Relaxed structures: InBN2

Films of InBN2 with (110) faces were cut to different thicknesses. Each has the bulk's composition, and bare surfaces. Indices refer to the conventional cell of the ordered crystal (I-42d). The in-plane lattice was held at the bulk's, and all atoms relaxed.

InBN2 (I-42d), relaxed in HSE06 (VASP):
{"group": "I-42d", "cell": {"a": 4.486, "c": 7.573}, "sites": [["B", "4a", 0, 0, 0], ["In", "4b", 0, 0, 0.5], ["N", "8d", 0.1484, 0.25, 0.125]]}

The (110) surface of InBN2 (I-42d), 4.8 Å film, relaxed in HSE06 (VASP):
12
Lattice="4.9396 0.0025 0 -0.8679 4.8628 0 0 0 16.8263" pbc="T T F"
N 4.337 0.907 6.563
In 1.627 4.779 6.718
B 4.53 2.217 7.169
N 1 2.776 7.157
N 3.5 2.838 8.061
B 1.988 2.473 8.413
In -0.793 4.8 8.413
N 1.894 0.92 8.765
B 2.687 0.016 9.657
N 1.515 3.392 9.669
In -0.346 2.421 10.109
N 3.943 0.436 10.264

The (110) surface of InBN2 (I-42d), 4.8 Å film, relaxed in PBEsol (GPAW):
12
Lattice="4.9404 -0.0002 0 -0.8706 4.8631 0 0 0 16.8263" pbc="T T F"
N 4.349 0.901 6.547
In 1.583 4.819 6.702
B -0.395 2.21 7.175
N 1.015 2.756 7.167
N 3.506 2.83 8.054
B 1.996 2.464 8.413
In -0.811 4.813 8.413
N 1.902 0.913 8.772
N 1.536 3.378 9.659
B 1.825 4.862 9.651
In -0.395 2.455 10.125
N 3.949 0.423 10.279

The (110) surface of InBN2 (I-42d), 4.8 Å film, relaxed in r2SCAN (VASP):
12
Lattice="4.9538 0.0147 0 -0.8584 4.8788 0 0 0 16.8263" pbc="T T F"
N 4.368 0.923 6.551
In 1.626 4.829 6.69
B 4.555 2.236 7.166
N 1.011 2.784 7.16
N 3.518 2.853 8.055
B 2.004 2.484 8.413
In -0.78 4.813 8.413
N 1.907 0.927 8.771
B 2.697 0.016 9.66
N 1.534 3.408 9.667
In -0.371 2.442 10.136
N 3.956 0.431 10.275

The (110) surface of InBN2 (I-42d), 6.3 Å film, relaxed in HSE06 (VASP):
16
Lattice="4.9396 0.0025 0 -0.8679 4.8628 0 0 0 18.4116" pbc="T T F"
N 4.385 0.943 6.535
In 1.642 4.847 6.748
B -0.358 2.242 7.163
N 1.034 2.823 7.178
N 3.535 2.847 8.078
B 2.006 2.462 8.402
In -0.809 4.837 8.374
N 1.948 0.889 8.704
N 1.514 3.321 9.707
B 2.44 0.031 10.01
In -0.376 2.406 10.038
N 3.969 0.415 10.333
N 1.468 0.392 11.234
B -0.792 4.674 11.249
In 2.076 2.416 11.664
N 3.951 3.375 11.877

The (110) surface of InBN2 (I-42d), 6.3 Å film, relaxed in PBEsol (GPAW):
16
Lattice="4.9404 -0.0002 0 -0.8706 4.8631 0 0 0 18.4116" pbc="T T F"
N 4.398 0.937 6.518
In 2.482 0.011 6.734
B -0.349 2.238 7.164
N 1.043 2.808 7.18
N 3.535 2.837 8.073
B 2.008 2.46 8.402
In -0.822 4.839 8.371
N 1.949 0.891 8.716
N 1.514 3.323 9.695
B 2.443 0.028 10.01
In -0.387 2.407 10.041
N 3.97 0.405 10.338
N 1.478 0.376 11.232
B -0.785 4.67 11.248
In 2.047 2.442 11.678
N 3.963 3.368 11.893

The (110) surface of InBN2 (I-42d), 6.3 Å film, relaxed in r2SCAN (VASP):
16
Lattice="4.9538 0.0147 0 -0.8584 4.8788 0 0 0 18.4116" pbc="T T F"
N 4.415 0.959 6.517
In 2.503 0.012 6.719
B -0.349 2.248 7.151
N 1.041 2.833 7.173
N 3.551 2.858 8.069
B 2.019 2.474 8.397
In -0.801 4.843 8.366
N 1.955 0.899 8.705
N 1.526 3.338 9.706
B 2.448 0.035 10.014
In -0.372 2.404 10.046
N 3.98 0.418 10.343
N 1.47 0.394 11.239
B -0.778 4.688 11.261
In 2.074 2.452 11.693
N 3.986 3.398 11.895

The (110) surface of InBN2 (I-42d), 7.9 Å film, relaxed in HSE06 (VASP):
20
Lattice="4.9396 0.0025 0 -0.8679 4.8628 0 0 0 19.997" pbc="T T F"
N 4.359 0.903 6.53
In 1.622 4.798 6.756
B -0.385 2.203 7.15
N 1.008 2.777 7.178
N 3.504 2.821 8.052
B 1.984 2.422 8.391
In -0.841 4.825 8.394
N 1.933 0.857 8.717
N 1.499 3.291 9.703
B 2.452 0.016 9.999
In 4.5 2.439 9.999
N 4 0.379 10.294
N 1.533 0.379 11.28
B 0.001 0.053 11.606
In 2.078 2.412 11.603
N 3.948 3.351 11.945
N 4.42 0.953 12.819
B -0.2 2.423 12.847
In 1.67 4.856 13.241
N 1.047 2.845 13.467

The (110) surface of InBN2 (I-42d), 7.9 Å film, relaxed in PBEsol (GPAW):
20
Lattice="4.9404 -0.0002 0 -0.8706 4.8631 0 0 0 19.997" pbc="T T F"
N 4.373 0.893 6.513
In 1.584 4.83 6.74
B -0.375 2.196 7.151
N 1.017 2.762 7.18
N 3.506 2.807 8.047
B 1.987 2.421 8.391
In -0.858 4.821 8.391
N 1.931 0.859 8.726
N 1.503 3.296 9.696
B 2.45 0.017 9.999
In 4.504 2.432 9.999
N 3.995 0.371 10.301
N 1.53 0.38 11.271
B 0.002 0.049 11.606
In 2.079 2.426 11.606
N 3.96 3.349 11.95
N 4.436 0.943 12.817
B -0.193 2.414 12.846
In 2.5 0.021 13.257
N 1.056 2.832 13.484

The (110) surface of InBN2 (I-42d), 7.9 Å film, relaxed in r2SCAN (VASP):
20
Lattice="4.9538 0.0147 0 -0.8584 4.8788 0 0 0 19.997" pbc="T T F"
N 4.39 0.919 6.507
In 1.621 4.844 6.721
B -0.375 2.209 7.133
N 1.017 2.787 7.168
N 3.521 2.833 8.037
B 1.997 2.435 8.38
In -0.834 4.833 8.382
N 1.94 0.866 8.713
N 1.515 3.31 9.699
B 2.459 0.022 9.999
In 4.524 2.455 9.999
N 4.01 0.387 10.298
N 1.537 0.385 11.284
B 0.002 0.052 11.617
In 2.097 2.431 11.615
N 3.975 3.375 11.96
N 4.438 0.969 12.829
B -0.193 2.427 12.864
In 2.518 0.012 13.276
N 1.059 2.843 13.49

The (110) surface of InBN2 (I-42d), 9.5 Å film, relaxed in HSE06 (VASP):
24
Lattice="4.9396 0.0025 0 -0.8679 4.8628 0 0 0 21.5824" pbc="T T F"
N 4.385 0.92 6.538
In 1.643 4.822 6.754
B -0.358 2.223 7.15
N 1.036 2.796 7.166
N 3.532 2.841 8.052
B 2.007 2.446 8.383
In -0.818 4.844 8.402
N 1.955 0.881 8.717
N 1.51 3.319 9.679
B 2.472 0.036 9.989
In -0.434 2.453 10.011
N 4.013 0.394 10.307
N 1.543 0.392 11.275
B 0.002 0.035 11.593
In 2.036 2.454 11.572
N 3.98 3.32 11.903
N 4.425 0.883 12.865
B 4.477 2.448 13.199
In 1.652 4.845 13.18
N 1.062 2.84 13.53
B 2.111 2.224 14.432
N 3.506 2.797 14.416
In -0.827 4.82 14.828
N 1.915 0.918 15.045

The (110) surface of InBN2 (I-42d), 9.5 Å film, relaxed in PBEsol (GPAW):
24
Lattice="4.9404 -0.0002 0 -0.8706 4.8631 0 0 0 21.5824" pbc="T T F"
N 4.398 0.91 6.52
In 1.604 4.855 6.738
B -0.347 2.217 7.151
N 1.048 2.781 7.168
N 3.536 2.827 8.048
B 2.013 2.445 8.383
In -0.839 4.843 8.399
N 1.95 0.884 8.727
N 1.518 3.323 9.671
B 2.469 0.036 9.989
In -0.425 2.453 10.013
N 4.007 0.389 10.312
N 1.536 0.39 11.27
B -0.001 0.036 11.594
In 2.045 2.453 11.57
N 3.988 3.323 11.911
N 4.421 0.884 12.855
B 4.483 2.445 13.199
In 1.632 4.843 13.183
N 1.066 2.827 13.534
B 2.123 2.217 14.431
N 3.518 2.781 14.415
In -0.866 4.855 14.844
N 1.928 0.91 15.062

The (110) surface of InBN2 (I-42d), 9.5 Å film, relaxed in r2SCAN (VASP):
24
Lattice="4.9538 0.0147 0 -0.8584 4.8788 0 0 0 21.5824" pbc="T T F"
N 4.414 0.935 6.512
In 1.643 4.867 6.716
B -0.348 2.23 7.13
N 1.046 2.805 7.153
N 3.549 2.853 8.033
B 2.021 2.459 8.368
In -0.813 4.853 8.388
N 1.961 0.891 8.71
N 1.526 3.337 9.67
B 2.478 0.042 9.983
In -0.426 2.458 10.008
N 4.022 0.402 10.306
N 1.545 0.395 11.276
B 0.001 0.034 11.599
In 2.051 2.465 11.574
N 4.003 3.345 11.913
N 4.438 0.898 12.873
B 4.498 2.466 13.214
In 1.664 4.86 13.195
N 1.072 2.846 13.549
N 3.522 2.812 14.43
B 2.128 2.237 14.452
In -0.834 4.859 14.866
N 1.937 0.928 15.071
